Relaxed structures from a DFT study of interstitial Cl in BeO (P63mc)

They can include metastable forms and reference structures, such as a clean host or a free molecule. Learned potentials proposed many of the starting structures, and made any amorphous part.

A periodic cell (Be112ClO112, charge +1), relaxed in r2SCAN with forces of up to 0.18 eV/Å left:
225
Lattice="-1.3454 11.6517 -4.3705 -9.4179 6.991 4.3705 9.4179 -2.3303 8.741" pbc="T T T"
O -1.346 8.54 -2.722
O -2.694 10.881 -2.722
O 0.004 10.86 -2.739
O -4.038 13.205 -2.715
Be -1.364 10.087 -2.21
Be -2.699 12.429 -2.186
O 1.454 10.043 -0.673
O -1.351 10.105 -0.557
O -0.005 3.111 -0.541
O -1.344 5.443 -0.533
O -2.684 7.774 -0.525
O 0.007 7.778 -0.533
O -4.044 10.1 -0.535
O -5.389 12.427 -0.538
O -2.701 12.43 -0.529
O -6.721 14.75 -0.544
Be 0.069 10.827 -0.273
Be -0.008 1.561 -0.015
Be -1.339 3.891 0.003
Be -2.682 6.221 0.003
Be 0.001 6.221 0
Be 1.38 8.514 -0.03
Be -4.031 8.553 0.006
Be -1.337 8.562 0.005
Be -5.393 10.877 -0.002
Be -2.709 10.876 0.007
Be -6.735 13.201 -0.004
Be -4.054 13.208 -0.003
Be -1.374 13.213 -0.016
Be -8.072 15.517 -0.02
Be -5.382 15.531 -0.008
Be -9.418 17.857 -0.014
O 0.495 10.648 1.204
O -0.019 1.563 1.627
O 1.333 3.891 1.637
O -2.689 6.211 1.649
O 2.706 6.181 1.649
O 1.419 8.457 1.642
O 4.075 8.505 1.646
O 2.858 10.812 1.64
O -5.432 10.876 1.648
O -6.744 13.2 1.643
O -4.088 13.218 1.648
O -8.068 15.509 1.616
O -5.387 15.536 1.64
O -4.028 3.881 1.659
O -1.345 3.887 1.652
O -5.378 6.216 1.663
O -0.004 6.221 1.651
O -6.731 8.544 1.655
O -4.049 8.54 1.656
O -1.36 8.559 1.668
O -8.082 10.879 1.651
O -2.829 10.871 1.663
O -9.425 13.209 1.652
O -1.47 13.297 1.664
Be 1.306 0.771 2.096
Be 2.684 3.147 2.129
O -0.497 11.056 2.091
Be -8.026 17.056 2.096
Be -2.684 3.106 2.19
Be -0.006 3.113 2.176
Be -4.029 5.434 2.187
Be -1.342 5.441 2.184
Be 1.342 5.444 2.178
Be 4.042 5.426 2.186
Be -2.706 7.746 2.187
Be 2.734 7.71 2.187
Be -5.387 7.769 2.187
Be 0.012 7.774 2.188
Be 1.559 9.973 2.158
Be 4.144 10.031 2.189
Be -6.753 10.1 2.184
Be -4.124 10.094 2.19
Be -8.084 12.432 2.182
Be -5.418 12.428 2.182
Be -2.797 12.435 2.192
Be -6.724 14.746 2.17
Be -9.416 14.759 2.178
Be -4.052 14.768 2.181
Be -1.606 10.011 2.313
Be -0.379 12.523 2.454
O 1.313 0.772 3.733
O 4.061 0.753 3.772
O -2.688 3.106 3.835
O 0.001 3.112 3.836
O 2.686 3.131 3.782
O -6.726 5.431 3.83
O -4.03 5.429 3.823
O -1.342 5.441 3.832
O 1.345 5.445 3.833
O 4.038 5.436 3.841
O -8.073 7.768 3.842
O -5.388 7.768 3.832
O -2.704 7.75 3.836
O -0.006 7.777 3.838
O 2.701 7.763 3.84
O 5.389 7.759 3.84
O -6.743 10.099 3.838
O -4.074 10.093 3.844
O 1.347 10.101 3.794
O 4.056 10.083 3.842
O -8.077 12.432 3.833
O -5.386 12.422 3.833
O -6.703 14.735 3.821
O -4.024 14.753 3.832
O 5.369 3.096 3.852
O -1.451 10.051 3.947
O -2.702 12.425 3.853
Be 2.685 1.545 3.954
O -0.051 12.501 3.981
Be 4.095 -0.809 4.315
Be -5.371 6.207 4.338
Be 5.398 1.545 4.36
Be -1.353 3.895 4.367
Be 1.334 3.904 4.354
Be 4.038 3.895 4.361
Be -2.693 6.206 4.366
Be -0.003 6.224 4.364
Be 2.692 6.218 4.372
Be 5.385 6.215 4.38
Be -6.728 8.547 4.354
Be -4.039 8.543 4.363
Be -1.37 8.516 4.412
Be 1.343 8.54 4.365
Be 4.047 8.533 4.379
Be 6.726 8.546 4.373
Be 2.697 10.846 4.396
Be -8.086 10.883 4.359
Be -5.397 10.876 4.367
Be -2.746 10.871 4.428
Be -0.039 10.853 4.359
Be 5.392 10.87 4.381
Be -6.725 13.192 4.366
Be -4.05 13.204 4.377
Be -5.363 15.517 4.359
Be -1.405 13.25 4.469
Cl 2.652 1.508 6
O 5.428 1.538 6.03
O -1.369 3.92 6.019
O 1.327 3.942 6.029
O 4.043 3.928 6.03
O 6.722 3.884 6.033
O -5.355 6.208 5.969
O -2.688 6.22 6.015
O -0.006 6.235 6.017
O 2.692 6.226 6.026
O 5.391 6.228 6.028
O -6.724 8.545 6.023
O -4.025 8.546 6.011
O -1.35 8.532 6.049
O 1.343 8.55 6.015
O 4.038 8.544 6.024
O -5.38 10.872 6.016
O -0.007 10.865 6.019
O 2.686 10.864 6.025
O -4.037 13.195 6.028
O 1.355 13.206 6.039
O -2.683 15.535 6.029
O -2.714 10.88 6.061
O -1.372 13.214 6.075
Be -4.018 5.429 6.533
Be -5.344 7.742 6.486
Be 6.793 0.771 6.559
Be 5.393 3.112 6.571
Be 8.076 3.112 6.559
Be -0.052 3.178 6.573
Be 6.732 5.441 6.564
Be -1.352 5.461 6.554
Be 1.324 5.498 6.562
Be 4.059 5.49 6.565
Be -2.688 7.763 6.561
Be -0.002 7.779 6.563
Be 2.689 7.781 6.557
Be 5.383 7.777 6.561
Be -4.046 10.091 6.565
Be -1.355 10.094 6.561
Be 1.336 10.095 6.56
Be 4.036 10.094 6.559
Be -2.708 12.423 6.591
Be -0.007 12.419 6.558
Be 2.7 12.421 6.561
Be -4.014 14.737 6.561
Be -1.35 14.765 6.582
Be 4.324 0.597 6.674
Be 2.686 3.412 6.672
O 8.077 -1.556 8.206
O 4.067 0.756 8.245
O 6.738 0.774 8.209
O -0.01 3.13 8.226
O 5.381 3.106 8.214
O 2.694 3.153 8.249
O -3.993 5.421 8.184
O -1.334 5.447 8.206
O 4.04 5.45 8.214
O 1.345 5.451 8.214
O -2.687 7.764 8.211
O 0 7.773 8.21
O 2.684 7.773 8.205
O -1.353 10.098 8.212
O 1.339 10.096 8.206
O -2.698 12.422 8.228
O -0.005 12.421 8.2
O -1.348 14.758 8.217
Be -2.668 6.211 8.739
Be 0.002 6.227 8.748
Be 2.69 6.228 8.748
Be -1.34 8.55 8.74
Be 1.341 8.548 8.743
Be -0.005 10.873 8.742
Be -1.346 13.198 8.742
Be 2.695 1.575 8.792
Be 5.41 1.56 8.772
Be -1.353 3.901 8.75
Be 1.324 3.911 8.779
Be 4.06 3.908 8.774
Be -2.693 10.872 8.753
O 1.343 3.885 10.41
O -2.638 6.208 10.395
O 0.015 6.216 10.397
O -1.327 8.55 10.392
Be 2.694 3.107 10.935
Be -1.315 5.433 10.93
Be 1.35 5.441 10.933
Be 0.008 7.772 10.923

A periodic cell (Be112ClO112, charge +3), relaxed in r2SCAN:
225
Lattice="-1.3454 11.6517 -4.3705 -9.4179 6.991 4.3705 9.4179 -2.3303 8.741" pbc="T T T"
O -1.333 8.548 -2.728
O -2.685 10.875 -2.717
O 0.006 10.877 -2.714
O -4.041 13.209 -2.716
Be -1.337 10.098 -2.181
Be -2.646 12.419 -2.181
O 0.013 3.109 -0.532
O -1.339 5.445 -0.537
O -2.674 7.785 -0.545
O 0.008 7.775 -0.529
O -4.019 10.087 -0.531
O -1.336 10.107 -0.538
O 1.354 10.105 -0.528
O -5.367 12.373 -0.49
O -2.692 12.433 -0.535
O -6.797 14.61 -0.319
Be 0.002 1.562 0.003
Be -1.299 3.898 -0.013
Be 0.013 6.224 0.01
Be -2.65 6.258 -0.021
Be -4.011 8.547 -0.004
Be 1.351 8.549 0.007
Be -1.329 8.563 0.001
Be -5.359 10.8 0.039
Be -2.676 10.873 0.006
Be 0.003 10.883 -0.008
Be -4.008 13.191 0.038
Be -8.227 15.592 0.07
Be -6.74 12.939 0.191
O -3.857 4.149 1.469
O -1.298 3.898 1.646
O -5.379 6.106 1.616
O -2.613 6.299 1.647
O 0.004 10.882 1.641
O -1.352 13.21 1.641
O 0.008 1.558 1.652
O 1.365 3.887 1.655
O 0.027 6.23 1.653
O 2.698 6.223 1.655
O -6.722 8.528 1.652
O -4.034 8.529 1.652
O -1.323 8.576 1.651
O 1.354 8.557 1.653
O 4.032 8.554 1.655
O -8.07 10.861 1.665
O -5.375 10.855 1.67
O -2.689 10.875 1.654
O 2.693 10.898 1.684
O -9.41 13.207 1.66
O -6.725 13.157 1.728
O -4.038 13.204 1.662
O -8.069 15.532 1.658
O -5.371 15.538 1.676
Be -0.022 12.426 2.145
Be 1.358 0.784 2.189
Be -2.573 3.12 2.171
Be 0.043 3.111 2.186
Be 2.704 3.11 2.185
Be 1.366 5.444 2.186
Be 4.038 5.442 2.184
Be -1.285 5.465 2.186
Be -3.854 5.594 2.244
Be -5.381 7.814 2.194
Be -2.646 7.828 2.192
Be 0.014 7.781 2.186
Be 2.693 7.771 2.185
Be -6.724 10.091 2.208
Be -4.024 10.095 2.199
Be -1.337 10.114 2.185
Be 1.33 10.098 2.157
Be 4.054 10.095 2.158
Be -8.095 12.402 2.241
Be -5.355 12.4 2.241
Be -2.686 12.425 2.191
Be -6.726 14.746 2.226
Be -4.013 14.745 2.223
Be -9.428 14.752 2.209
Be -8.067 17.103 2.206
O 1.35 0.784 3.835
O 4.04 0.78 3.842
O -2.685 3.122 3.826
O 0.009 3.11 3.832
O 2.697 3.109 3.834
O 5.388 3.109 3.832
O -6.744 5.43 3.84
O -4.017 5.427 3.838
O -1.336 5.444 3.836
O 1.351 5.443 3.834
O 4.038 5.444 3.831
O -5.376 7.744 3.82
O -8.074 7.774 3.842
O -2.68 7.777 3.842
O 0.006 7.777 3.837
O 2.692 7.778 3.841
O 5.381 7.774 3.833
O -6.717 10.089 3.844
O -4.031 10.089 3.84
O -1.339 10.104 3.841
O 1.347 10.114 3.837
O 4.032 10.113 3.845
O -2.701 12.428 3.835
O -0.042 12.419 3.801
O -6.724 14.759 3.844
O -4.038 14.757 3.846
O -8.074 12.422 3.86
O -5.374 12.418 3.859
Be 2.685 10.884 4.131
Be 4.04 3.893 4.346
Be 4.038 -0.767 4.373
Be 0.008 1.559 4.367
Be 2.692 1.562 4.355
Be 5.387 1.561 4.354
Be -1.292 3.898 4.379
Be 1.356 3.892 4.358
Be -8.111 6.246 4.399
Be -5.386 6.223 4.393
Be 0.017 6.222 4.367
Be 2.694 6.214 4.36
Be 5.382 6.214 4.356
Be -2.638 6.258 4.4
Be -6.727 8.546 4.379
Be -4.028 8.548 4.379
Be 1.346 8.531 4.364
Be 4.042 8.522 4.36
Be 6.721 8.547 4.37
Be -1.334 8.557 4.376
Be -8.058 10.869 4.384
Be -5.374 10.866 4.387
Be -2.693 10.876 4.372
Be -0.015 10.876 4.361
Be -6.722 13.2 4.386
Be -4.039 13.202 4.386
Be -1.385 13.215 4.362
Be -5.38 15.536 4.379
Be -2.7 15.54 4.373
Be -3.825 3.991 4.503
O 1.204 13.408 5.893
O 6.729 -0.775 6.014
O 2.69 1.563 6.025
O 5.388 1.563 6.027
O -1.349 3.881 6.018
O 1.339 3.891 6.006
O 4.038 3.9 5.998
O 6.744 3.893 6.001
O -5.376 6.21 6.021
O -2.689 6.216 6.027
O -0.008 6.204 6.015
O 2.688 6.21 6.014
O 5.399 6.201 6.01
O -6.718 8.542 6.021
O -4.036 8.542 6.022
O -1.343 8.55 6.025
O 1.327 8.509 6.027
O 4.066 8.482 6.024
O -5.376 10.876 6.028
O -2.691 10.879 6.02
O 0.014 10.89 6.027
O -4.04 13.211 6.025
O -1.369 13.217 6.014
O -2.712 15.545 6.02
O 2.665 10.61 6.116
Be 4.037 0.813 6.494
Be 6.758 0.77 6.51
Be 0.003 3.108 6.548
Be 2.685 3.134 6.497
Be 5.395 3.143 6.485
Be 8.074 3.111 6.549
Be 1.34 5.437 6.546
Be 6.743 5.438 6.543
Be 4.041 5.455 6.518
Be -0.041 12.454 6.532
Be -1.343 5.431 6.563
Be -4.035 5.461 6.59
Be -0.027 7.729 6.557
Be 2.687 7.732 6.565
Be 5.422 7.718 6.556
Be -5.378 7.776 6.559
Be -2.692 7.777 6.561
Be 4.214 9.906 6.626
Be 1.173 9.963 6.628
Be -4.038 10.101 6.552
Be -1.375 10.102 6.556
Be -2.708 12.432 6.551
Be -4.045 14.76 6.553
Be -1.397 14.775 6.552
Cl 3.051 11.979 6.888
O 5.394 3.162 8.137
O 8.072 -1.552 8.21
O 6.775 0.768 8.168
O -0.003 3.111 8.202
O 2.689 3.147 8.155
O -4.04 5.444 8.219
O -1.351 5.434 8.205
O 1.34 5.448 8.201
O 4.042 5.467 8.19
O -2.691 7.771 8.207
O -0.011 7.756 8.206
O 2.691 7.758 8.217
O -1.34 10.103 8.2
O 1.328 10.052 8.246
O -2.692 12.432 8.198
O -0.004 12.434 8.186
O -1.35 14.764 8.205
O 4.043 0.837 8.284
Be 5.519 1.609 8.546
Be 2.548 1.596 8.603
Be 4.04 3.954 8.58
Be 6.747 -0.781 8.723
Be 1.313 3.918 8.723
Be -2.688 6.216 8.736
Be -0.015 6.211 8.741
Be 2.68 6.212 8.738
Be -1.348 8.547 8.735
Be -2.689 10.882 8.726
Be -1.377 13.213 8.737
Be 1.322 8.481 8.77
Be -0.023 10.87 8.767
Be 4.019 2.192 10.046
O 1.276 3.957 10.388
O -0.016 6.234 10.392
O -1.336 8.556 10.382
Be -1.348 5.441 10.924
Be 1.312 5.484 10.934
Be -0.005 7.771 10.932
Be 2.494 3.215 10.99

A periodic cell (Be112ClO112, net moment 1 μB), relaxed in r2SCAN with forces of up to 0.14 eV/Å left:
225
Lattice="-1.3454 11.6517 -4.3705 -9.4179 6.991 4.3705 9.4179 -2.3303 8.741" pbc="T T T"
O 0.003 10.865 -2.764
O -1.34 8.547 -2.731
O -2.683 10.885 -2.73
O -4.031 13.204 -2.719
Be -1.346 10.094 -2.207
Be -2.69 12.431 -2.194
O 1.42 10.042 -0.684
O -0.008 3.112 -0.553
O -1.345 5.44 -0.54
O -2.696 7.773 -0.542
O -0.007 7.774 -0.543
O -4.035 10.102 -0.538
O -1.329 10.104 -0.543
O -5.38 12.422 -0.533
O -2.689 12.418 -0.541
O -6.724 14.742 -0.542
Be 0.076 10.887 -0.235
Be -0.01 1.56 -0.03
Be -1.339 3.889 -0.003
Be -2.684 6.218 -0.006
Be -0.007 6.228 -0.002
Be -4.033 8.555 0.004
Be -1.35 8.551 0.008
Be 1.348 8.55 -0.034
Be -5.387 10.875 -0.003
Be -2.687 10.864 0.009
Be 2.704 10.851 -0.018
Be -6.734 13.194 -0.01
Be -4.035 13.191 0
Be -1.344 13.189 -0.03
Be -8.076 15.512 -0.032
Be -5.384 15.508 -0.003
Be -9.421 17.853 -0.031
O 0.573 11.145 1.164
O -0.02 1.572 1.602
O -1.344 3.885 1.648
O 1.326 3.899 1.628
O -2.707 6.178 1.641
O 2.678 6.223 1.643
O -6.737 8.542 1.647
O 4.054 8.521 1.644
O 1.333 8.566 1.629
O -8.08 10.88 1.642
O -5.424 10.871 1.644
O -1.377 13.145 1.641
O -9.42 13.207 1.641
O -6.734 13.201 1.642
O -8.072 15.509 1.603
O -5.38 15.517 1.645
O -4.025 3.871 1.656
O -5.374 6.21 1.663
O -0.009 6.225 1.651
O -4.064 8.524 1.656
O -1.422 8.479 1.658
O -2.797 10.835 1.66
O 2.854 10.843 1.657
O -4.053 13.191 1.652
Be 1.32 0.789 2.064
Be 2.68 3.153 2.125
Be 1.348 10.129 2.148
Be -8.038 17.059 2.098
Be -2.682 3.099 2.191
Be -0.006 3.111 2.173
Be -4.037 5.41 2.19
Be -1.347 5.434 2.184
Be 1.334 5.456 2.175
Be 4.025 5.453 2.178
Be -2.739 7.694 2.19
Be -5.398 7.76 2.187
Be -0.024 7.796 2.19
Be 2.68 7.782 2.175
Be -6.755 10.1 2.176
Be -4.127 10.082 2.192
Be 4.112 10.051 2.192
Be -8.079 12.434 2.175
Be -5.403 12.425 2.18
Be -2.738 12.389 2.197
Be -6.731 14.749 2.171
Be -4.035 14.744 2.182
Be -9.417 14.759 2.171
Be -0.241 12.155 2.261
Be -1.692 9.892 2.372
O -0.447 10.639 2.614
O 1.319 0.829 3.656
O 4.053 0.758 3.766
O -2.682 3.092 3.839
O 0.005 3.106 3.836
O 2.689 3.156 3.765
O -6.73 5.425 3.82
O -4.043 5.396 3.828
O -1.346 5.426 3.837
O 1.34 5.454 3.828
O 4.036 5.455 3.83
O -2.746 7.685 3.841
O -8.076 7.765 3.826
O -5.403 7.755 3.826
O -0.022 7.781 3.843
O 2.694 7.768 3.828
O 5.388 7.77 3.832
O -6.764 10.104 3.825
O -4.134 10.086 3.841
O 4.083 10.088 3.847
O -8.084 12.439 3.828
O -5.397 12.427 3.831
O -6.724 14.748 3.825
O -4.032 14.747 3.83
O 5.358 3.1 3.859
O 1.443 10.087 3.875
O -2.705 12.403 3.85
O 0.015 12.501 3.913
Be 2.685 1.564 3.993
O -1.659 9.919 4.071
Be 1.337 3.909 4.35
Be -5.378 6.195 4.338
Be -6.732 8.549 4.34
Be -0.013 10.84 4.255
Be 5.39 1.543 4.366
Be -1.342 3.874 4.37
Be 4.037 3.917 4.362
Be -2.712 6.168 4.374
Be -0.008 6.225 4.363
Be 2.689 6.231 4.362
Be 5.385 6.229 4.369
Be -4.055 8.529 4.364
Be 4.043 8.543 4.368
Be 6.732 8.544 4.361
Be 1.351 8.556 4.37
Be 2.727 10.848 4.406
Be -8.097 10.888 4.351
Be -5.427 10.878 4.362
Be -6.735 13.21 4.362
Be -4.043 13.199 4.369
Be -1.349 13.203 4.396
Be -5.378 15.524 4.36
Be -2.69 15.527 4.364
Be -1.416 8.448 4.454
Be -2.812 10.861 4.459
O 5.463 1.557 6.03
Cl 2.752 1.673 6.011
O -1.339 3.865 6.02
O 6.737 3.894 6.021
O 1.331 3.952 6.022
O 4.077 3.992 6.031
O -5.359 6.204 5.967
O -2.693 6.187 6.023
O -0.013 6.224 6.018
O 2.691 6.238 6.022
O 5.402 6.253 6.019
O -4.031 8.545 6.013
O 1.338 8.537 6.026
O 4.04 8.549 6.02
O -6.716 8.56 5.987
O -5.396 10.892 6.01
O -0.019 10.852 5.997
O 2.701 10.867 6.041
O -4.045 13.204 6.02
O -1.363 13.2 6.035
O 1.36 13.203 6.027
O -2.686 15.527 6.016
O -1.361 8.492 6.084
O -2.749 10.891 6.09
Be 8.083 3.113 6.548
Be -4.031 5.416 6.548
Be -5.355 7.743 6.489
Be -1.365 10.087 6.533
Be 1.327 10.095 6.537
Be -0.008 12.403 6.525
Be 6.8 0.771 6.551
Be 0.001 3.082 6.559
Be 5.406 3.131 6.564
Be -1.346 5.425 6.555
Be 6.736 5.45 6.55
Be 1.317 5.495 6.553
Be 4.072 5.521 6.559
Be -2.701 7.74 6.577
Be -0.006 7.766 6.572
Be 2.687 7.788 6.554
Be 5.393 7.791 6.556
Be -4.064 10.096 6.577
Be 4.041 10.097 6.563
Be -2.707 12.432 6.579
Be 2.698 12.415 6.557
Be -4.03 14.746 6.55
Be -1.351 14.746 6.556
Be 4.324 0.629 6.659
Be 2.712 3.468 6.679
O 8.083 -1.56 8.195
O 4.092 0.764 8.241
O 6.747 0.777 8.205
O 0 3.106 8.203
O 5.385 3.114 8.209
O -4.015 5.422 8.194
O -1.335 5.428 8.203
O 1.344 5.45 8.205
O 4.043 5.461 8.211
O -2.696 7.754 8.217
O 0.004 7.762 8.216
O 2.69 7.771 8.202
O -1.355 10.093 8.205
O 1.338 10.093 8.198
O -2.701 12.432 8.223
O -0.007 12.416 8.185
O -1.349 14.751 8.199
O 2.707 3.185 8.255
Be 6.749 -0.781 8.744
Be -2.679 6.199 8.74
Be 0 6.216 8.744
Be 2.689 6.226 8.742
Be -1.342 8.545 8.73
Be 1.344 8.548 8.734
Be -2.692 10.874 8.738
Be -0.007 10.87 8.726
Be -1.343 13.197 8.728
Be 2.703 1.569 8.761
Be 5.412 1.56 8.765
Be 1.326 3.9 8.766
Be 4.063 3.913 8.775
O 1.337 3.881 10.399
O -2.638 6.205 10.391
O 0.011 6.212 10.39
O -1.32 8.551 10.383
Be 2.69 3.098 10.922
Be -1.322 5.425 10.919
Be 1.344 5.435 10.923
Be 0.009 7.772 10.913

A periodic cell (Be112ClO112, charge +2, net moment 1 μB), relaxed in r2SCAN:
225
Lattice="-1.3454 11.6517 -4.3705 -9.4179 6.991 4.3705 9.4179 -2.3303 8.741" pbc="T T T"
Be -2.774 12.38 -3.162
O -2.718 10.812 -2.844
O -4.105 13.213 -2.843
O -1.345 8.552 -2.716
O -0.007 10.89 -2.719
Be -1.35 10.093 -2.196
Cl -2.256 12.678 -1.182
O 0.013 3.139 -0.566
O -1.343 5.44 -0.533
O -2.691 7.758 -0.531
O -0.001 7.773 -0.535
O -4.086 10.004 -0.543
O -1.383 10.116 -0.519
O 1.338 10.104 -0.535
O -5.485 12.428 -0.543
O -6.734 14.761 -0.531
Be 0.114 1.619 -0.14
O -3.197 12.136 -0.083
Be -1.341 3.902 -0.016
Be -2.689 6.207 0.003
Be 0.002 6.219 -0.001
Be -4.071 8.469 0.003
Be -1.337 8.514 0.006
Be 1.346 8.546 0.001
Be -5.424 10.848 0.005
Be 0.013 10.872 0.022
Be -6.807 13.21 0.002
Be -8.077 15.538 0.002
Be -2.769 10.579 0.166
Be -4.331 13.285 0.167
O 0.115 1.619 1.522
O 1.382 3.916 1.637
O -6.717 8.544 1.643
O 1.343 8.548 1.649
O 4.03 8.55 1.641
O -8.065 10.881 1.643
O 2.683 10.882 1.639
O -1.322 13.219 1.645
O -4.029 3.877 1.654
O -1.334 3.869 1.654
O -5.377 6.203 1.653
O -2.687 6.204 1.654
O 0.004 6.211 1.652
O 2.7 6.231 1.651
O -4.038 8.525 1.655
O -1.341 8.534 1.653
O -2.692 10.803 1.748
O -5.376 10.876 1.655
O -0.006 10.877 1.657
O -9.424 13.21 1.653
O -6.743 13.21 1.654
O -8.077 15.543 1.652
O -5.385 15.543 1.655
O -4.098 13.24 1.75
Be 1.46 0.772 2.146
Be 0.054 3.207 2.146
Be -2.696 3.105 2.176
Be 2.726 3.125 2.182
Be -4.033 5.434 2.188
Be -1.344 5.446 2.189
Be 4.043 5.444 2.181
Be 1.366 5.472 2.18
Be -5.377 7.752 2.185
Be -2.687 7.756 2.194
Be 0.004 7.763 2.189
Be 2.688 7.777 2.183
Be -6.728 10.096 2.178
Be -4.066 10.062 2.242
Be -1.324 10.066 2.235
Be 1.347 10.094 2.185
Be 4.016 10.094 2.152
Be -8.083 12.437 2.184
Be -5.426 12.418 2.24
Be -2.708 12.417 2.21
Be 0.031 12.407 2.223
Be -9.417 14.759 2.185
Be -6.735 14.765 2.19
Be -4.048 14.793 2.236
Be -8.064 17.085 2.186
O 1.479 0.817 3.847
O 4.088 0.779 3.827
O 2.725 3.124 3.841
O 5.397 3.11 3.836
O 0.103 3.203 3.849
O -6.721 5.437 3.837
O -4.029 5.432 3.839
O -1.342 5.425 3.84
O 4.039 5.439 3.833
O 1.369 5.48 3.833
O 5.36 7.746 3.798
O -8.038 7.762 3.804
O -5.366 7.761 3.833
O -2.682 7.761 3.84
O -0.001 7.765 3.837
O 2.69 7.781 3.834
O -6.722 10.1 3.831
O 1.334 10.099 3.832
O 4.004 10.095 3.798
O -8.071 12.443 3.833
O -2.686 12.427 3.834
O 0.003 12.425 3.841
O -6.728 14.766 3.835
O -2.692 3.065 3.855
O -4.045 10.088 3.863
O -1.337 10.089 3.86
O -5.393 12.424 3.861
O -4.033 14.771 3.864
Be 6.728 8.386 4.25
Be -6.685 8.551 4.35
Be 4.044 -0.775 4.364
Be 2.828 1.577 4.382
Be 5.418 1.56 4.366
Be -4.056 3.904 4.377
Be -1.338 3.896 4.398
Be 4.069 3.896 4.372
Be 1.436 3.988 4.385
Be -8.055 6.207 4.353
Be -5.374 6.212 4.37
Be -2.686 6.214 4.377
Be 0.003 6.224 4.374
Be 2.709 6.241 4.37
Be 5.377 6.189 4.359
Be -4.021 8.534 4.381
Be -1.34 8.537 4.384
Be 1.338 8.546 4.369
Be 4.021 8.541 4.353
Be -8.045 10.906 4.35
Be -5.379 10.874 4.389
Be -2.688 10.867 4.381
Be -0.003 10.87 4.386
Be 2.657 10.877 4.362
Be -6.729 13.219 4.378
Be -4.037 13.203 4.373
Be -1.343 13.198 4.378
Be 1.347 13.202 4.379
Be -5.387 15.541 4.37
Be 0.48 1.83 4.552
O 6.733 -0.777 6.037
O 2.704 1.56 6.024
O 5.386 1.558 6.014
O -1.343 3.881 6.035
O 1.36 3.891 6.028
O 4.043 3.881 6.02
O 6.729 3.886 6.022
O -5.379 6.216 6.022
O -2.685 6.209 6.026
O 0.004 6.209 6.023
O 2.694 6.216 6.021
O 5.376 6.198 6.009
O -4.013 8.542 6.025
O -1.337 8.538 6.028
O 1.342 8.543 6.019
O 4.031 8.542 6.013
O -6.681 8.558 6.006
O -5.367 10.881 6.029
O -2.684 10.876 6.023
O -0.002 10.873 6.025
O 2.673 10.873 6.009
O -4.029 13.203 6.014
O -1.341 13.201 6.016
O 1.348 13.202 6.024
O -2.687 15.542 6.044
Be 6.731 0.802 6.525
Be 5.347 7.728 6.535
Be -5.339 7.768 6.547
Be 3.985 10.086 6.536
Be -4.055 14.747 6.523
Be -1.323 14.744 6.528
Be 4.051 0.777 6.558
Be 0 3.143 6.597
Be 2.708 3.112 6.57
Be 5.387 3.11 6.555
Be 8.072 3.115 6.551
Be -4.034 5.443 6.56
Be -1.341 5.447 6.565
Be 4.031 5.425 6.553
Be 6.726 5.43 6.554
Be 1.35 5.451 6.567
Be -2.674 7.764 6.559
Be 0.002 7.765 6.559
Be 2.676 7.763 6.553
Be -4.02 10.1 6.556
Be -1.344 10.095 6.556
Be 1.328 10.094 6.554
Be -2.686 12.424 6.552
Be 0.003 12.421 6.556
Be 2.685 12.426 6.555
O 4.04 0.776 8.206
O 6.723 0.81 8.176
O 0 3.106 8.218
O 2.689 3.096 8.209
O 5.381 3.109 8.208
O -4.034 5.44 8.21
O -1.342 5.435 8.219
O 1.341 5.434 8.213
O 4.017 5.406 8.203
O -2.675 7.763 8.211
O 0 7.761 8.211
O 2.676 7.757 8.203
O -1.349 10.1 8.205
O 1.313 10.094 8.204
O -2.684 12.431 8.205
O 0.003 12.423 8.208
O -1.32 14.737 8.178
O 8.075 -1.552 8.297
Be 6.59 -0.696 8.621
Be 5.369 1.575 8.739
Be 1.354 3.881 8.74
Be 4.029 3.867 8.745
Be -2.687 6.216 8.736
Be 0.001 6.215 8.738
Be 2.686 6.205 8.736
Be -1.338 8.549 8.731
Be 1.336 8.542 8.735
Be -2.683 10.874 8.74
Be -0.017 10.872 8.742
Be -1.331 13.18 8.739
Be -1.344 3.888 8.753
O 1.354 3.879 10.383
O -0.001 6.212 10.412
O -1.341 8.552 10.382
Be 2.699 3.1 10.924
Be -1.345 5.439 10.884
Be 1.371 5.427 10.893
Be 0.006 7.794 10.893
